Relaxed structures: TiSTe

In TiSTe, every Ti atom was replaced by V, Mo, Sn or Hf. Each began in the structure of TiSTe, and the atoms and the lattice relaxed within its symmetry.

MoSTe (R-3m), unstable to distortion according to a learned potential, relaxed in rev-vdW-DF2 (VASP):
{"group": "R-3m", "cell": {"a": 3.325, "c": 39.142}, "sites": [["Mo", "6c", 0, 0, 0.0718], ["S", "6c", 0, 0, 0.368], ["Te", "6c", 0, 0, 0.2102]]}

SnSTe (R-3m), relaxed in rev-vdW-DF2 (VASP):
{"group": "R-3m", "cell": {"a": 3.888, "c": 36.72}, "sites": [["S", "6c", 0, 0, 0.3681], ["Sn", "6c", 0, 0, 0.0736], ["Te", "6c", 0, 0, 0.2066]]}

HfSTe (R-3m), relaxed in rev-vdW-DF2 (VASP):
{"group": "R-3m", "cell": {"a": 3.768, "c": 38.45}, "sites": [["Hf", "6c", 0, 0, 0.0724], ["S", "6c", 0, 0, 0.3718], ["Te", "6c", 0, 0, 0.2113]]}

MoSTe (R-3m), held on the lattice of TiSTe, relaxed in rev-vdW-DF2 (VASP):
{"group": "R-3m", "cell": {"a": 3.562, "c": 38.119}, "sites": [["Mo", "6c", 0, 0, 0.0707], ["S", "6c", 0, 0, 0.3695], ["Te", "6c", 0, 0, 0.2129]]}
